Relaxed structures: NbCo2

Biaxial strain was applied to NbCo2 in the (001) plane. Positive strain is tensile. The atoms and the rest of the lattice relaxed, so that the only stress is the imposed one.

NbCo2 (Fd-3m), relaxed in BLYP (VASP):
{"group": "Fd-3m", "origin": 2, "cell": {"a": 6.826}, "sites": [["Co", "16d", 0, 0, 0.5], ["Nb", "8a", 0.125, 0.125, 0.125]]}

NbCo2 (Fd-3m), +1% biaxial strain in the (001) plane, relaxed in r2SCAN (our DFT code):
{"group": "I4_1/amd", "origin": 2, "cell": {"a": 4.767, "c": 6.615}, "sites": [["Co", "8c", 0, 0, 0], ["Nb", "4b", 0, 0.25, 0.375]]}

NbCo2 (Fd-3m), +1% biaxial strain in the (001) plane, relaxed in PBEsol (our DFT code):
{"group": "I4_1/amd", "origin": 2, "cell": {"a": 4.746, "c": 6.584}, "sites": [["Co", "8c", 0, 0, 0], ["Nb", "4b", 0, 0.25, 0.375]]}

NbCo2 (Fd-3m), +1% biaxial strain in the (001) plane, relaxed in BLYP (VASP):
{"group": "I4_1/amd", "origin": 2, "cell": {"a": 4.875, "c": 6.756}, "sites": [["Co", "8d", 0, 0, 0.5], ["Nb", "4a", 0, 0.25, 0.875]]}

NbCo2 (Fd-3m), +1% biaxial strain in the (001) plane, relaxed in OFR2 (VASP):
{"group": "I4_1/amd", "origin": 2, "cell": {"a": 4.741, "c": 6.578}, "sites": [["Co", "8c", 0, 0, 0], ["Nb", "4b", 0, 0.25, 0.375]]}

NbCo2 (Fd-3m), +1% biaxial strain in the (001) plane, relaxed in HSE06 (our DFT code):
{"group": "I4_1/amd", "origin": 2, "cell": {"a": 4.752, "c": 6.596}, "sites": [["Co", "8c", 0, 0, 0], ["Nb", "4b", 0, 0.25, 0.375]]}

NbCo2 (Fd-3m), +2% biaxial strain in the (001) plane, relaxed in r2SCAN (our DFT code):
{"group": "I4_1/amd", "origin": 2, "cell": {"a": 4.814, "c": 6.557}, "sites": [["Co", "8c", 0, 0, 0], ["Nb", "4b", 0, 0.25, 0.375]]}

NbCo2 (Fd-3m), +2% biaxial strain in the (001) plane, relaxed in PBEsol (our DFT code):
{"group": "I4_1/amd", "origin": 2, "cell": {"a": 4.793, "c": 6.525}, "sites": [["Co", "8c", 0, 0, 0], ["Nb", "4b", 0, 0.25, 0.375]]}

NbCo2 (Fd-3m), +2% biaxial strain in the (001) plane, relaxed in BLYP (VASP):
{"group": "I4_1/amd", "origin": 2, "cell": {"a": 4.923, "c": 6.691}, "sites": [["Co", "8c", 0, 0, 0], ["Nb", "4b", 0, 0.25, 0.375]]}

NbCo2 (Fd-3m), +2% biaxial strain in the (001) plane, relaxed in OFR2 (VASP):
{"group": "I4_1/amd", "origin": 2, "cell": {"a": 4.788, "c": 6.522}, "sites": [["Co", "8c", 0, 0, 0], ["Nb", "4b", 0, 0.25, 0.375]]}

NbCo2 (Fd-3m), +2% biaxial strain in the (001) plane, relaxed in HSE06 (our DFT code):
{"group": "I4_1/amd", "origin": 2, "cell": {"a": 4.799, "c": 6.542}, "sites": [["Co", "8c", 0, 0, 0], ["Nb", "4b", 0, 0.25, 0.375]]}

NbCo2 (Fd-3m), +3% biaxial strain in the (001) plane, relaxed in r2SCAN (our DFT code):
{"group": "I4_1/amd", "origin": 2, "cell": {"a": 4.861, "c": 6.501}, "sites": [["Co", "8d", 0, 0, 0.5], ["Nb", "4a", 0, 0.25, 0.875]]}

NbCo2 (Fd-3m), +3% biaxial strain in the (001) plane, relaxed in PBEsol (our DFT code):
{"group": "I4_1/amd", "origin": 2, "cell": {"a": 4.84, "c": 6.468}, "sites": [["Co", "8c", 0, 0, 0], ["Nb", "4b", 0, 0.25, 0.375]]}

NbCo2 (Fd-3m), +3% biaxial strain in the (001) plane, relaxed in BLYP (VASP):
{"group": "I4_1/amd", "origin": 2, "cell": {"a": 4.972, "c": 6.628}, "sites": [["Co", "8c", 0, 0, 0], ["Nb", "4b", 0, 0.25, 0.375]]}

NbCo2 (Fd-3m), +3% biaxial strain in the (001) plane, relaxed in OFR2 (VASP):
{"group": "I4_1/amd", "origin": 2, "cell": {"a": 4.835, "c": 6.465}, "sites": [["Co", "8c", 0, 0, 0], ["Nb", "4b", 0, 0.25, 0.375]]}

NbCo2 (Fd-3m), +3% biaxial strain in the (001) plane, relaxed in HSE06 (our DFT code):
{"group": "I4_1/amd", "origin": 2, "cell": {"a": 4.846, "c": 6.488}, "sites": [["Co", "8d", 0, 0, 0.5], ["Nb", "4a", 0, 0.25, 0.875]]}

NbCo2 (Fd-3m), +3% biaxial strain in the (001) plane, other dimensions held, relaxed in r2SCAN (our DFT code):
{"group": "I4_1/amd", "origin": 2, "cell": {"a": 4.861, "c": 6.674}, "sites": [["Co", "8d", 0, 0, 0.5], ["Nb", "4a", 0, 0.25, 0.875]]}

NbCo2 (Fd-3m), +3% biaxial strain in the (001) plane, other dimensions held, relaxed in PBEsol (our DFT code):
{"group": "I4_1/amd", "origin": 2, "cell": {"a": 4.84, "c": 6.645}, "sites": [["Co", "8c", 0, 0, 0], ["Nb", "4b", 0, 0.25, 0.375]]}

NbCo2 (Fd-3m), +3% biaxial strain in the (001) plane, other dimensions held, relaxed in BLYP (VASP):
{"group": "I4_1/amd", "origin": 2, "cell": {"a": 4.972, "c": 6.826}, "sites": [["Co", "8c", 0, 0, 0], ["Nb", "4b", 0, 0.25, 0.375]]}

NbCo2 (Fd-3m), +3% biaxial strain in the (001) plane, other dimensions held, relaxed in OFR2 (VASP):
{"group": "I4_1/amd", "origin": 2, "cell": {"a": 4.835, "c": 6.639}, "sites": [["Co", "8c", 0, 0, 0], ["Nb", "4b", 0, 0.25, 0.375]]}

NbCo2 (Fd-3m), +3% biaxial strain in the (001) plane, other dimensions held, relaxed in HSE06 (our DFT code):
{"group": "I4_1/amd", "origin": 2, "cell": {"a": 4.846, "c": 6.653}, "sites": [["Co", "8d", 0, 0, 0.5], ["Nb", "4a", 0, 0.25, 0.875]]}
